Hexagonal SrPtCu from first principles

SrPtCu was built from SrPtZn (P-6m2) by replacing Zn by Cu.

Structure relaxed by r2SCAN in our DFT code. Relaxed separately: PBEsol (our DFT code).

Computing times, on virtual CPUs of a shared AMD EPYC server
Method | k-points | One run
r2SCAN (our DFT code) | 9×9×8 | 26 s on 1 CPU
PBEsol (our DFT code) | 9×9×8 | 17 s on 1 CPU
r2SCAN+SOC (VASP) | 9×9×8 | not given
mBEEF (VASP) | 9×9×8 | not given
HSE06 (our DFT code) | 7×7×7 | 39 s on 2 CPUs
One run is the wall time to compute the 3-atom cell from scratch, at fixed geometry with those k-points, plus any analysis of its bands, orbitals and charges, which differs between methods.

The plasma energy is the unscreened one, from the bands' slopes on the Fermi surface, which was sampled on a fine grid of its own, and not on the k-mesh. It is not the plasmon's energy, which is shifted by transitions between bands. Among metals that have been measured, Drude fits to optical data mostly come within 10% of such values for simple and noble metals. They are up to about 40% lower for transition metals and their compounds, and lower still for strongly correlated ones. The mean over directions is a root mean square, and can be far from the value in any one direction: here the values in the basal plane and along c differ by a factor of up to 1.5. Spin-orbit coupling can matter with Pt: in tests on metals with 5d elements, it lowered the plasma energy by 5% typically and 17% at most. The resistivity is only the part that phonons cause in a perfect, ordered crystal, by the Boltzmann equation with harmonic phonons and no thermal expansion. In tests, half of 74 compounds measured 1.1 to 2 times r2SCAN's value, or 1.2 to 2.1 times PBEsol's, in part from their defects. A quarter measured more, carbides often several times as much, and a few about a third less than was computed. Spin-orbit coupling is left out, and can matter with Pt: in tests with Ta, W, Re, Ir and Pt, leaving it out put the resistivity 4 to 36% low. The mean over directions is the inverse of the mean conductivity, and is near a polycrystal's value.

The crystal is hexagonal (P-6m2). Its primitive cell in extended XYZ format, in Å:
3
Lattice="4.2759 0 0 -2.138 3.703 0 0 0 4.2401" pbc="T T T"
Cu 2.138 1.234 2.12
Sr 0 0 0
Pt 0 2.469 2.12

At 0 K, r2SCAN finds no imaginary vibration in a supercell of 144 atoms.

Property | Method and value
Formation energy (eV/atom) | r2SCAN gives −0.551, PBEsol gives −0.424
Volume per atom (Å³) | r2SCAN gives 22.38, PBEsol gives 21.77
Resistivity from phonons at 300 K (mean over directions), in μΩ cm | r2SCAN gives 7.12, PBEsol gives 7.26
Drude plasma energy (mean over directions), in eV | r2SCAN gives 4.69, PBEsol gives 4.61

It has no band gap in r2SCAN. It has none in HSE06 either.